Relaxed structures: K2CuNiF6

In K2CuNiF6, one Cu atom in 4 was replaced by Zn or Pb. All runs used one cell of 40 atoms, in which the atoms and the lattice relaxed.

K2CuNiF6 (I4/mmm), spin-polarized, relaxed in r2SCAN (doubtful):
{"group": "I4/mmm", "cell": {"a": 5.582, "c": 8.416}, "sites": [["Cu", "2a", 0, 0, 0], ["F", "4e", 0, 0, 0.2666], ["F", "8h", 0.2434, 0.2434, 0], ["K", "4d", 0, 0.5, 0.25], ["Ni", "2b", 0, 0, 0.5]]}

Zn substituting for Cu in K2CuNiF6 (I4/mmm), 1 in 4, spin-polarized, relaxed in PBEsol:
{"group": "I4/mmm", "cell": {"a": 7.999, "c": 15.978}, "sites": [["Cu", "2b", 0, 0, 0.5], ["Cu", "4d", 0, 0.5, 0.25], ["F", "4e", 0, 0, 0.1268], ["F", "4e", 0, 0, 0.3745], ["F", "8g", 0, 0.5, 0.1227], ["F", "8i", 0, 0.2511, 0], ["F", "8j", 0, 0.2553, 0.5], ["F", "16n", 0, 0.2455, 0.2508], ["K", "16m", 0.2492, 0.2492, 0.3747], ["Ni", "4c", 0, 0.5, 0], ["Ni", "4e", 0, 0, 0.2509], ["Zn", "2a", 0, 0, 0]]}

Zn substituting for Cu in K2CuNiF6 (I4/mmm), 1 in 4, spin-polarized, relaxed in r2SCAN (doubtful):
{"group": "I4/mmm", "cell": {"a": 7.998, "c": 16.256}, "sites": [["Cu", "2b", 0, 0, 0.5], ["Cu", "4d", 0, 0.5, 0.25], ["F", "4e", 0, 0, 0.1293], ["F", "4e", 0, 0, 0.3792], ["F", "8g", 0, 0.5, 0.121], ["F", "8i", 0, 0.2479, 0], ["F", "8j", 0, 0.253, 0.5], ["F", "16n", 0, 0.253, 0.252], ["K", "16m", 0.2497, 0.2497, 0.1225], ["Ni", "4c", 0, 0.5, 0], ["Ni", "4e", 0, 0, 0.2515], ["Zn", "2a", 0, 0, 0]]}

Pb substituting for Cu in K2CuNiF6 (I4/mmm), 1 in 4, spin-polarized, relaxed in PBEsol (doubtful):
{"group": "P-1", "cell": {"a": 7.972, "b": 8.449, "c": 9.979, "alpha": 114.8, "beta": 113.3, "gamma": 90.54}, "sites": [["Cu", "1b", 0, 0, 0.5], ["Cu", "2i", 0.2505, 0.7505, 0.001], ["F", "2i", 0.0089, 0.7558, 0.0094], ["F", "2i", 0.0622, 0.2767, 0.5], ["F", "2i", 0.1199, 0.1199, 0.7397], ["F", "2i", 0.1278, 0.6277, 0.7556], ["F", "2i", 0.2241, 0.5779, 0.5001], ["F", "2i", 0.2438, 0.4751, 0.9886], ["F", "2i", 0.2447, 0.0134, 0.9884], ["F", "2i", 0.2463, 0.9671, 0.4999], ["F", "2i", 0.3587, 0.3585, 0.2176], ["F", "2i", 0.3745, 0.8746, 0.2489], ["F", "2i", 0.4615, 0.2228, 0.5002], ["F", "2i", 0.4995, 0.2465, 0.9907], ["K", "2i", 0.1129, 0.6273, 0.2375], ["K", "2i", 0.1148, 0.111, 0.2356], ["K", "2i", 0.3754, 0.8898, 0.7625], ["K", "2i", 0.3791, 0.3756, 0.7645], ["Ni", "1f", 0.5, 0, 0.5], ["Ni", "1g", 0, 0.5, 0.5], ["Ni", "2i", 0.2416, 0.2416, 0.9832], ["Pb", "1h", 0.5, 0.5, 0.5]]}

Pb substituting for Cu in K2CuNiF6 (I4/mmm), 1 in 4, spin-polarized, relaxed in r2SCAN (doubtful):
{"group": "P-1", "cell": {"a": 7.991, "b": 8.517, "c": 10.023, "alpha": 114.85, "beta": 113.19, "gamma": 90.66}, "sites": [["Cu", "1g", 0, 0.5, 0.5], ["Cu", "2i", 0.2514, 0.2515, 0.003], ["F", "2i", 0.014, 0.2568, 0.0107], ["F", "2i", 0.0661, 0.7746, 0.5001], ["F", "2i", 0.118, 0.6179, 0.7359], ["F", "2i", 0.1328, 0.1329, 0.7657], ["F", "2i", 0.2241, 0.0822, 0.5001], ["F", "2i", 0.2428, 0.4668, 0.5], ["F", "2i", 0.2435, 0.9766, 0.9885], ["F", "2i", 0.245, 0.5119, 0.9886], ["F", "2i", 0.3582, 0.8583, 0.2166], ["F", "2i", 0.3716, 0.3716, 0.2431], ["F", "2i", 0.4629, 0.7218, 0.5001], ["F", "2i", 0.4967, 0.2539, 0.0106], ["K", "2i", 0.1135, 0.125, 0.2372], ["K", "2i", 0.1157, 0.6138, 0.2352], ["K", "2i", 0.3763, 0.3878, 0.7628], ["K", "2i", 0.3805, 0.8786, 0.7648], ["Ni", "1b", 0, 0, 0.5], ["Ni", "1h", 0.5, 0.5, 0.5], ["Ni", "2i", 0.2409, 0.741, 0.9819], ["Pb", "1f", 0.5, 0, 0.5]]}
